Relaxed structures: Bi2Si3O9

In Bi2Si3O9, one Bi atom in 4 was replaced by Cr, Ru or Ir. All runs used one cell of 28 atoms, in which the atoms and the lattice relaxed.

Bi2Si3O9 (P63/m), relaxed in optPBE-vdW (VASP):
{"group": "P6_3/m", "cell": {"a": 6.895, "c": 9.681}, "sites": [["Bi", "4f", "1/3", "2/3", 0.0242], ["O", "6h", 0.0539, 0.8069, 0.25], ["O", "12i", 0.0728, 0.6592, 0.6093], ["Si", "6h", 0.0621, 0.7835, 0.75]]}

Cr substituting for Bi in Bi2Si3O9 (P63/m), 1 in 4, spin-polarized, relaxed in r2SCAN (our DFT code):
{"group": "P3", "cell": {"a": 6.699, "c": 9.57}, "sites": [["Bi", "1b", "1/3", "2/3", 0.4707], ["Bi", "1c", "2/3", "1/3", 0.5248], ["Bi", "1c", "2/3", "1/3", 0.9818], ["Cr", "1b", "1/3", "2/3", 0.9926], ["O", "3d", 0.0426, 0.7972, 0.2467], ["O", "3d", 0.0789, 0.6623, 0.6119], ["O", "3d", 0.0935, 0.6675, 0.8956], ["O", "3d", 0.2534, 0.0625, 0.7571], ["O", "3d", 0.4145, 0.0677, 0.3898], ["O", "3d", 0.4159, 0.0472, 0.1081], ["Si", "3d", 0.0716, 0.7861, 0.754], ["Si", "3d", 0.2779, 0.0489, 0.2468]]}

Cr substituting for Bi in Bi2Si3O9 (P63/m), 1 in 4, spin-polarized, relaxed in PBEsol (our DFT code):
{"group": "P3", "cell": {"a": 6.663, "c": 9.633}, "sites": [["Bi", "1b", "1/3", "2/3", 0.4696], ["Bi", "1c", "2/3", "1/3", 0.5251], ["Bi", "1c", "2/3", "1/3", 0.9817], ["Cr", "1b", "1/3", "2/3", 0.993], ["O", "3d", 0.0401, 0.7925, 0.2467], ["O", "3d", 0.074, 0.6563, 0.6125], ["O", "3d", 0.0915, 0.6641, 0.8967], ["O", "3d", 0.2566, 0.0622, 0.758], ["O", "3d", 0.4146, 0.0408, 0.1067], ["O", "3d", 0.4153, 0.0624, 0.3891], ["Si", "3d", 0.0709, 0.7835, 0.7544], ["Si", "3d", 0.2785, 0.0456, 0.246]]}

Cr substituting for Bi in Bi2Si3O9 (P63/m), 1 in 4, spin-polarized, relaxed in optPBE-vdW (VASP):
{"group": "P3", "cell": {"a": 6.759, "c": 9.712}, "sites": [["Bi", "1b", "1/3", "2/3", 0.4709], ["Bi", "1c", "2/3", "1/3", 0.5234], ["Bi", "1c", "2/3", "1/3", 0.9829], ["Cr", "1b", "1/3", "2/3", 0.9912], ["O", "3d", 0.0399, 0.7944, 0.2468], ["O", "3d", 0.0743, 0.6592, 0.6129], ["O", "3d", 0.0916, 0.6661, 0.8959], ["O", "3d", 0.2543, 0.0614, 0.7581], ["O", "3d", 0.4127, 0.0425, 0.1074], ["O", "3d", 0.4127, 0.0621, 0.3887], ["Si", "3d", 0.0701, 0.7849, 0.7544], ["Si", "3d", 0.2766, 0.0455, 0.2461]]}

Ru substituting for Bi in Bi2Si3O9 (P63/m), 1 in 4, spin-polarized, relaxed in r2SCAN (our DFT code):
{"group": "P3", "cell": {"a": 6.68, "c": 9.563}, "sites": [["Bi", "1b", "1/3", "2/3", 0.4694], ["Bi", "1c", "2/3", "1/3", 0.5237], ["Bi", "1c", "2/3", "1/3", 0.9791], ["O", "3d", 0.0379, 0.7939, 0.2459], ["O", "3d", 0.0778, 0.6574, 0.6135], ["O", "3d", 0.085, 0.67, 0.8997], ["O", "3d", 0.2545, 0.0615, 0.7549], ["O", "3d", 0.4128, 0.0387, 0.1059], ["O", "3d", 0.4148, 0.0645, 0.3883], ["Ru", "1b", "1/3", "2/3", 0.0052], ["Si", "3d", 0.0704, 0.7849, 0.754], ["Si", "3d", 0.2764, 0.0434, 0.2453]]}

Ru substituting for Bi in Bi2Si3O9 (P63/m), 1 in 4, spin-polarized, relaxed in PBEsol (our DFT code):
{"group": "P3", "cell": {"a": 6.627, "c": 9.656}, "sites": [["Bi", "1b", "1/3", "2/3", 0.4703], ["Bi", "1c", "2/3", "1/3", 0.5222], ["Bi", "1c", "2/3", "1/3", 0.9788], ["O", "3d", 0.0307, 0.7862, 0.2449], ["O", "3d", 0.0709, 0.6497, 0.6154], ["O", "3d", 0.0814, 0.6662, 0.9015], ["O", "3d", 0.258, 0.0601, 0.7562], ["O", "3d", 0.4084, 0.0243, 0.1038], ["O", "3d", 0.4147, 0.0563, 0.3864], ["Ru", "1b", "1/3", "2/3", 0.0068], ["Si", "3d", 0.0682, 0.7809, 0.7555], ["Si", "3d", 0.2751, 0.0348, 0.2436]]}

Ru substituting for Bi in Bi2Si3O9 (P63/m), 1 in 4, spin-polarized, relaxed in optPBE-vdW (VASP):
{"group": "P3", "cell": {"a": 6.734, "c": 9.725}, "sites": [["Bi", "1b", "1/3", "2/3", 0.4712], ["Bi", "1c", "2/3", "1/3", 0.5213], ["Bi", "1c", "2/3", "1/3", 0.98], ["O", "3d", 0.0334, 0.79, 0.2456], ["O", "3d", 0.0716, 0.6532, 0.6151], ["O", "3d", 0.0811, 0.6673, 0.9001], ["O", "3d", 0.2551, 0.0592, 0.756], ["O", "3d", 0.4084, 0.0313, 0.1051], ["O", "3d", 0.4124, 0.0575, 0.3866], ["Ru", "1b", "1/3", "2/3", 0.0044], ["Si", "3d", 0.0675, 0.7826, 0.7549], ["Si", "3d", 0.2742, 0.038, 0.2443]]}

Ir substituting for Bi in Bi2Si3O9 (P63/m), 1 in 4, relaxed in r2SCAN (our DFT code):
{"group": "P3", "cell": {"a": 6.658, "c": 9.569}, "sites": [["Bi", "1b", "1/3", "2/3", 0.4711], ["Bi", "1c", "2/3", "1/3", 0.5218], ["Bi", "1c", "2/3", "1/3", 0.9775], ["Ir", "1b", "1/3", "2/3", 0.0088], ["O", "3d", 0.0318, 0.7897, 0.2448], ["O", "3d", 0.0764, 0.6544, 0.6157], ["O", "3d", 0.0802, 0.6713, 0.9026], ["O", "3d", 0.2557, 0.0612, 0.7544], ["O", "3d", 0.4077, 0.0265, 0.1038], ["O", "3d", 0.4148, 0.0607, 0.3864], ["Si", "3d", 0.0698, 0.7842, 0.7554], ["Si", "3d", 0.2739, 0.0361, 0.2438]]}

Ir substituting for Bi in Bi2Si3O9 (P63/m), 1 in 4, relaxed in PBEsol (our DFT code):
{"group": "P3", "cell": {"a": 6.613, "c": 9.665}, "sites": [["Bi", "1b", "1/3", "2/3", 0.4736], ["Bi", "1c", "2/3", "1/3", 0.5189], ["Bi", "1c", "2/3", "1/3", 0.9774], ["Ir", "1b", "1/3", "2/3", 0.0099], ["O", "3d", 0.0224, 0.781, 0.2434], ["O", "3d", 0.0683, 0.6453, 0.6183], ["O", "3d", 0.0754, 0.6681, 0.9051], ["O", "3d", 0.2586, 0.0587, 0.7556], ["O", "3d", 0.4004, 0.0094, 0.1012], ["O", "3d", 0.4137, 0.0508, 0.3841], ["Si", "3d", 0.0664, 0.7797, 0.7573], ["Si", "3d", 0.2712, 0.0252, 0.2419]]}

Ir substituting for Bi in Bi2Si3O9 (P63/m), 1 in 4, relaxed in optPBE-vdW (VASP):
{"group": "P3", "cell": {"a": 6.715, "c": 9.742}, "sites": [["Bi", "1b", "1/3", "2/3", 0.4741], ["Bi", "1c", "2/3", "1/3", 0.5185], ["Bi", "1c", "2/3", "1/3", 0.9784], ["Ir", "1b", "1/3", "2/3", 0.0081], ["O", "3d", 0.026, 0.7852, 0.2443], ["O", "3d", 0.069, 0.6489, 0.6178], ["O", "3d", 0.074, 0.6679, 0.9032], ["O", "3d", 0.2558, 0.0576, 0.7552], ["O", "3d", 0.402, 0.0177, 0.1029], ["O", "3d", 0.4117, 0.0524, 0.3845], ["Si", "3d", 0.0655, 0.7812, 0.7565], ["Si", "3d", 0.2709, 0.0293, 0.2428]]}
